Relaxed structures: Ba2In2O5

In Ba2In2O5, one In atom in 8 was replaced by Mg, Ga or Pb. All runs used one cell of 36 atoms, in which the atoms and the lattice relaxed.

Ba2In2O5 (C2/m), relaxed in HISS:
{"group": "C2/m", "cell": {"a": 11.777, "b": 4.291, "c": 6.349, "beta": 108.4}, "sites": [["Ba", "4i", 0.1101, 0.5, 0.3259], ["In", "4i", 0.1465, 0, 0.8792], ["O", "2a", 0, 0, 0], ["O", "4i", 0.1519, 0, 0.5645], ["O", "4i", 0.1667, 0.5, 0.9383]]}

Mg substituting for In in Ba2In2O5 (C2/m), 1 in 8, spin-polarized, relaxed in HSE06:
36
Lattice="-2.0255 4.2972 6.0291 -2.0255 -4.2972 6.0291 11.8143 0 -0.0167" pbc="T T T"
O 0.049 0 0.085
O 3.846 0 0.292
In 9.842 0 0.713
Ba 6.532 0 1.928
O 9.121 0 2.615
O 6.563 -2.136 3.373
O 6.563 2.136 3.373
O 0.502 0 3.563
Ba 9.189 -2.109 4.069
Ba 9.189 2.109 4.069
Ba 3.238 0 4.153
In 5.87 -2.145 5.282
In 5.87 2.145 5.282
O 0.061 -2.112 5.546
Mg -0.055 0 5.494
O 0.061 2.112 5.546
O 5.993 0 5.676
O 3.876 -2.122 5.987
O 3.876 2.122 5.987
O -1.972 0 6.178
O 7.722 -2.155 6.383
O 7.722 2.155 6.383
O 1.743 0 6.461
In 1.875 -2.141 6.716
In 1.875 2.141 6.716
In 7.839 0 6.789
Ba -1.377 -2.102 7.899
Ba -1.377 2.102 7.899
Ba 4.553 0 8.002
O 1.132 -2.222 8.625
O 1.132 2.222 8.625
O 7.133 0 8.701
O -1.338 0 9.367
Ba 1.214 0 10.017
In -2.058 0 11.275
O 3.945 0 11.665

Mg substituting for In in Ba2In2O5 (C2/m), 1 in 8, spin-polarized, relaxed in PBEsol:
36
Lattice="-2.0587 4.3056 5.9508 -2.0587 -4.3056 5.9508 11.7446 0 -0.1048" pbc="T T T"
O 0.031 0 0.068
O 3.827 0 0.312
In 9.77 0 0.66
Ba 6.453 0 1.85
O 8.976 0 2.538
O 6.531 -2.151 3.241
O 6.531 2.151 3.241
O 0.532 0 3.391
Ba 9.107 -2.11 3.952
Ba 3.136 0 4.04
Ba 9.107 2.11 3.952
In 5.789 -2.144 5.137
In 5.789 2.144 5.137
Mg -0.084 0 5.288
O -0.013 -2.127 5.453
O 5.912 0 5.517
O -0.013 2.127 5.453
O 3.807 -2.128 5.872
O 3.807 2.128 5.872
O -2.008 0 6.021
O 7.641 -2.161 6.264
O 1.691 0 6.33
O 7.641 2.161 6.264
In 1.817 -2.132 6.616
In 7.766 0 6.645
In 1.817 2.132 6.616
Ba -1.423 -2.164 7.846
Ba 4.466 0 7.823
Ba -1.423 2.164 7.846
O 1.084 -2.192 8.528
O 7.026 0 8.549
O 1.084 2.192 8.528
O -1.382 0 9.214
Ba 1.156 0 9.894
In -2.146 0 11.111
O 3.804 0 11.426

Mg substituting for In in Ba2In2O5 (C2/m), 1 in 8, spin-polarized, relaxed in r2SCAN:
36
Lattice="-2.0396 4.3241 6.0033 -2.0396 -4.3241 6.0033 11.7815 0 -0.0553" pbc="T T T"
O 0.054 0 0.083
O 3.836 0 0.302
In 9.809 0 0.669
Ba 6.478 0 1.894
O 9.058 0 2.566
O 6.538 -2.151 3.322
O 6.538 2.151 3.322
O 0.48 0 3.539
Ba 9.167 -2.111 4.014
Ba 9.167 2.111 4.014
Ba 3.207 0 4.121
In 5.836 -2.156 5.233
In 5.836 2.156 5.233
O 0.044 -2.121 5.479
Mg -0.073 0 5.455
O 0.044 2.121 5.479
O 5.96 0 5.598
O 3.845 -2.134 5.945
O 3.845 2.134 5.945
O -1.98 0 6.13
O 7.684 -2.17 6.352
O 7.684 2.17 6.352
O 1.709 0 6.46
In 1.85 -2.153 6.676
In 7.805 0 6.727
In 1.85 2.153 6.676
Ba -1.418 -2.136 7.897
Ba 4.507 0 7.945
Ba -1.418 2.136 7.897
O 1.098 -2.24 8.585
O 7.1 0 8.645
O 1.098 2.24 8.585
O -1.349 0 9.313
Ba 1.212 0 9.953
In -2.092 0 11.215
O 3.888 0 11.549

Mg substituting for In in Ba2In2O5 (C2/m), 1 in 8, spin-polarized, relaxed in HISS:
36
Lattice="-2.0163 4.2795 6.007 -2.0163 -4.2795 6.007 11.7293 0 -0.0271" pbc="T T T"
O 0.043 0 0.071
O 3.811 0 0.303
In 9.773 0 0.695
Ba 6.474 0 1.91
O 9.072 0 2.588
O 6.499 -2.123 3.365
O 6.499 2.123 3.365
O 0.502 0 3.534
Ba 9.13 -2.1 4.048
Ba 9.13 2.1 4.048
Ba 3.241 0 4.122
In 5.821 -2.137 5.263
In 5.821 2.137 5.263
O 0.055 -2.107 5.53
Mg -0.058 0 5.473
O 0.055 2.107 5.53
O 5.937 0 5.644
O 3.844 -2.127 5.965
O 3.844 2.127 5.965
O -1.973 0 6.15
O 7.655 -2.146 6.361
O 1.744 0 6.423
O 7.655 2.146 6.361
In 1.857 -2.13 6.683
In 7.77 0 6.75
In 1.857 2.13 6.683
Ba -1.386 -2.087 7.865
Ba -1.386 2.087 7.865
Ba 4.494 0 7.97
O 1.128 -2.204 8.582
O 7.077 0 8.649
O 1.128 2.204 8.582
O -1.35 0 9.344
Ba 1.21 0 9.987
In -2.056 0 11.241
O 3.913 0 11.605

Ga substituting for In in Ba2In2O5 (C2/m), 1 in 8, relaxed in HSE06:
36
Lattice="-1.9596 4.2868 6.0348 -1.9596 -4.2868 6.0348 11.7449 0 0.0886" pbc="T T T"
O 0.033 0 0.083
O 3.811 0 0.337
In 9.777 0 0.796
Ba 6.48 0 2.058
O 9.018 0 2.679
O 6.588 -2.162 3.456
O 6.588 2.162 3.456
O 0.473 0 3.606
Ba 9.213 -2.095 4.142
Ba 9.213 2.095 4.142
Ba 3.149 0 4.163
In 5.883 -2.134 5.358
Ga -0.011 0 5.376
In 5.883 2.134 5.358
O 0.09 -2.112 5.642
O 0.09 2.112 5.642
O 6.057 0 5.722
O -1.82 0 6.013
O 3.892 -2.042 6.063
O 3.892 2.042 6.063
O 7.75 -2.139 6.45
O 1.604 0 6.42
O 7.75 2.139 6.45
In 1.908 -2.138 6.768
In 7.903 0 6.823
In 1.908 2.138 6.768
Ba -1.297 -2.156 8.02
Ba -1.297 2.156 8.02
Ba 4.668 0 8.079
O 1.258 -2.19 8.699
O 1.258 2.19 8.699
O 7.252 0 8.752
O -1.235 0 9.425
Ba 1.314 0 10.092
In -1.96 0 11.324
O 3.993 0 11.782

Ga substituting for In in Ba2In2O5 (C2/m), 1 in 8, relaxed in PBEsol:
36
Lattice="-1.9983 4.3068 5.9603 -1.9983 -4.3068 5.9603 11.6602 0 -0.0149" pbc="T T T"
O 0.037 0 0.086
O 3.801 0 0.319
In 9.699 0 0.72
Ba 6.403 0 1.956
O 8.902 0 2.593
O 6.534 -2.174 3.308
O 6.534 2.174 3.308
O 0.454 0 3.503
Ba 9.112 -2.104 4.011
Ba 9.112 2.104 4.011
Ba 3.094 0 4.102
In 5.79 -2.145 5.2
In 5.79 2.145 5.2
Ga -0.058 0 5.272
O 0.025 -2.118 5.524
O 5.955 0 5.545
O 0.025 2.118 5.524
O 3.813 -2.044 5.948
O -1.859 0 5.927
O 3.813 2.044 5.948
O 7.654 -2.15 6.317
O 7.654 2.15 6.317
O 1.544 0 6.356
In 1.838 -2.152 6.673
In 7.795 0 6.676
In 1.838 2.152 6.673
Ba -1.363 -2.175 7.898
Ba 4.554 0 7.891
Ba -1.363 2.175 7.898
O 1.162 -2.205 8.601
O 7.107 0 8.599
O 1.162 2.205 8.601
O -1.289 0 9.241
Ba 1.227 0 9.936
In -2.048 0 11.134
O 3.838 0 11.537

Ga substituting for In in Ba2In2O5 (C2/m), 1 in 8, relaxed in r2SCAN:
36
Lattice="-1.986 4.3188 6.0162 -1.986 -4.3188 6.0162 11.7027 0 0.0232" pbc="T T T"
O 0.034 0 0.078
O 3.804 0 0.34
In 9.734 0 0.736
Ba 6.416 0 2.01
O 8.958 0 2.618
O 6.553 -2.181 3.393
O 6.553 2.181 3.393
O 0.447 0 3.575
Ba 9.172 -2.109 4.069
Ba 3.13 0 4.14
Ba 9.172 2.109 4.069
In 5.832 -2.151 5.297
Ga -0.04 0 5.345
In 5.832 2.151 5.297
O 0.054 -2.126 5.587
O 5.999 0 5.62
O 0.054 2.126 5.587
O 3.846 -2.06 6.022
O -1.842 0 5.99
O 3.846 2.06 6.022
O 7.695 -2.152 6.409
O 1.559 0 6.42
O 7.695 2.152 6.409
In 1.863 -2.156 6.728
In 7.84 0 6.746
In 1.863 2.156 6.728
Ba -1.354 -2.178 7.989
Ba 4.585 0 8.003
Ba -1.354 2.178 7.989
O 1.211 -2.212 8.665
O 7.177 0 8.677
O 1.211 2.212 8.665
O -1.276 0 9.369
Ba 1.279 0 10.036
In -2.015 0 11.269
O 3.9 0 11.669

Pb substituting for In in Ba2In2O5 (C2/m), 1 in 8, spin-polarized, relaxed in HSE06:
36
Lattice="-2.0716 4.3284 6.0679 -2.0716 -4.3284 6.0679 11.9965 0 -0.0457" pbc="T T T"
O 3.881 0 0.412
In 9.997 0 0.73
Ba 6.702 0 1.933
O 9.325 0 2.659
O 0.893 0 3.215
O 6.636 -2.131 3.416
O 6.636 2.131 3.416
Ba 3.383 0 3.967
Ba 9.194 -2.185 4.093
Ba 9.194 2.185 4.093
Pb -0.085 0 5.112
In 5.923 -2.164 5.328
In 5.923 2.164 5.328
O 0.082 -2.214 5.693
O 5.996 0 5.72
O 0.082 2.214 5.693
O 3.935 -2.192 6.06
O 3.935 2.192 6.06
O 9.817 0 6.189
O 1.836 0 6.251
O 7.757 -2.171 6.446
O 7.757 2.171 6.446
In 1.945 -2.151 6.772
In 7.831 0 6.841
In 1.945 2.151 6.772
Ba -1.377 -2.081 7.976
Ba -1.377 2.081 7.976
Ba 4.531 0 8.056
O 1.239 -2.08 8.678
O 7.062 0 8.729
O 1.239 2.08 8.678
O -1.406 0 9.506
Ba 1.177 0 10.198
In -2.136 0 11.414
O 3.992 0 11.746
O 7.82 0 12.041

Pb substituting for In in Ba2In2O5 (C2/m), 1 in 8, spin-polarized, relaxed in PBEsol:
36
Lattice="-2.1236 4.3554 5.9837 -2.1236 -4.3554 5.9837 11.891 0 -0.1837" pbc="T T T"
O 3.855 0 0.423
In 9.913 0 0.632
Ba 6.622 0 1.806
O 9.228 0 2.563
O 0.833 0 3.104
O 6.551 -2.149 3.23
O 6.551 2.149 3.23
Ba 9.074 -2.208 3.931
Ba 3.305 0 3.862
Ba 9.074 2.208 3.931
Pb -0.155 0 5.004
In 5.806 -2.18 5.135
In 5.806 2.18 5.135
O 5.852 0 5.5
O -0.001 -2.227 5.55
O -0.001 2.227 5.55
O 3.833 -2.223 5.908
O 9.659 0 5.923
O 3.833 2.223 5.908
O 1.795 0 6.16
O 7.637 -2.185 6.28
O 7.637 2.185 6.28
In 7.688 0 6.642
In 1.857 -2.16 6.663
In 1.857 2.16 6.663
Ba -1.47 -2.1 7.84
Ba 4.389 0 7.832
Ba -1.47 2.1 7.84
O 6.883 0 8.52
O 1.095 -2.093 8.554
O 1.095 2.093 8.554
O -1.494 0 9.317
Ba 1.05 0 10.032
In -2.251 0 11.222
O 3.811 0 11.456
O 7.609 0 11.728

Pb substituting for In in Ba2In2O5 (C2/m), 1 in 8, spin-polarized, relaxed in r2SCAN:
36
Lattice="-2.1045 4.3664 6.0383 -2.1045 -4.3664 6.0383 11.9494 0 -0.1265" pbc="T T T"
O 3.866 0 0.434
In 9.959 0 0.664
Ba 6.651 0 1.87
O 9.287 0 2.598
O 0.877 0 3.165
O 6.586 -2.145 3.334
O 6.586 2.145 3.334
Ba 3.372 0 3.905
Ba 9.149 -2.206 4.004
Ba 9.149 2.206 4.004
Pb -0.12 0 5.063
In 5.863 -2.183 5.248
In 5.863 2.183 5.248
O 0.037 -2.239 5.613
O 5.918 0 5.605
O 0.037 2.239 5.613
O 3.88 -2.222 5.991
O 9.721 0 6.049
O 3.88 2.222 5.991
O 1.815 0 6.223
O 7.69 -2.191 6.391
O 7.69 2.191 6.391
In 1.894 -2.167 6.714
In 7.75 0 6.744
In 1.894 2.167 6.714
Ba -1.446 -2.102 7.929
Ba -1.446 2.102 7.929
Ba 4.428 0 7.969
O 1.166 -2.092 8.617
O 6.963 0 8.629
O 1.166 2.092 8.617
O -1.47 0 9.436
Ba 1.116 0 10.126
In -2.206 0 11.349
O 3.898 0 11.596
O 7.708 0 11.904

Pb substituting for In in Ba2In2O5 (C2/m), 1 in 8, spin-polarized, relaxed in HISS:
36
Lattice="-2.0621 4.3053 6.0453 -2.0621 -4.3053 6.0453 11.9 0 -0.0597" pbc="T T T"
O 3.848 0 0.407
In 9.917 0 0.715
Ba 6.629 0 1.92
O 9.256 0 2.63
O 0.893 0 3.204
O 6.565 -2.118 3.408
O 6.565 2.118 3.408
Ba 3.377 0 3.948
Ba 9.128 -2.17 4.07
Ba 9.128 2.17 4.07
Pb -0.093 0 5.076
In 5.868 -2.153 5.309
In 5.868 2.153 5.309
O 0.073 -2.202 5.657
O 5.946 0 5.687
O 0.073 2.202 5.657
O 3.895 -2.174 6.03
O 3.895 2.174 6.03
O 1.797 0 6.217
O 9.73 0 6.154
O 7.686 -2.161 6.422
O 7.686 2.161 6.422
In 1.919 -2.138 6.73
In 1.919 2.138 6.73
In 7.762 0 6.807
Ba -1.384 -2.069 7.942
Ba -1.384 2.069 7.942
Ba 4.467 0 8.021
O 1.235 -2.066 8.626
O 1.235 2.066 8.626
O 7.004 0 8.682
O -1.42 0 9.477
Ba 1.167 0 10.154
In -2.136 0 11.372
O 3.945 0 11.693
O 7.743 0 11.989
